Crystal record: Hf2TaGe4Si2 (C222)

This crystal was built from Ta3Ge4Si2 (C222; itself made from TaGe2 by substitution) by replacing 66.7% of the Ta by Hf in an ordered pattern.

How was it computed?
The geometry is from PBEsol (GPAW, 450 eV cutoff) under symmetry constraints. Values from the machine-learned potential PET-OMat-S follow a separate relaxation.

Computing times, on virtual CPUs of a shared server
Method | k-points | One run
PBEsol (GPAW) | 8×8×5 | 2.6 min on 2 CPUs
SCAN (VASP) | 8×8×5 | not given
PET-OMat-S | n/a | under 1 s on 1 CPU
One run is the wall time to compute the 9-atom cell from scratch, at fixed geometry with those k-points, plus any analysis of its bands, orbitals and charges, which differs between methods.

The density of states is a broadened average over interpolated bands, and can be 20% or more from the value at the Fermi level itself.

Where are the atoms?
The crystal is orthorhombic, C222 (No. 21), with a = 4.957 Å, b = 8.597 Å, c = 6.864 Å. Its sites are Si 4g (0, 0.164, 0); Ge 8l (0.242, 0.083, 0.672); Hf 4k (1/4, 1/4, 0.330); Ta 2b (0, 1/2, 0).

What does the calculation predict?
Property | Method and value
Formation energy (eV/atom) | PBEsol gives −0.510, PET-OMat-S gives −0.380
Volume per atom (Å³) | PBEsol gives 16.25, PET-OMat-S gives 16.81
Bulk modulus (GPa) | PET-OMat-S gives 135
Density of states within 0.4 eV of E_F (states/eV per atom) | PBEsol gives 0.28

It has no band gap in PBEsol, and the states at the Fermi level are mainly Hf d and Ta d.

What is known of its stability?
At 0 K, PET-OMat-S finds no imaginary vibration in a supercell of 72 atoms. Its PBEsol energy of mixing from Ta3Ge4Si2 and Hf3Ge4Si2 in the C222 structure is −12 meV/atom.